Relaxed structures: ScBiO3

In ScBiO3, every Bi atom was replaced by Al, Y or In. Each began in the structure of ScBiO3, and the atoms and the lattice relaxed within its symmetry.

ScYO3 (R3c), relaxed in PBE (GPAW):
{"group": "R3c", "cell": {"a": 5.578, "c": 14.506}, "sites": [["O", "18b", 0.0572, 0.3561, 0.7853], ["Sc", "6a", 0, 0, 0.2202], ["Y", "6a", 0, 0, 0.0024]]}

ScInO3 (R3c), held on the lattice of ScBiO3, relaxed in PBE (GPAW) (doubtful):
{"group": "R3c", "cell": {"a": 5.78, "c": 14.599}, "sites": [["In", "6a", 0, 0, 0.4939], ["O", "18b", 0.0154, 0.3054, 0.8826], ["Sc", "6a", 0, 0, 0.28]]}
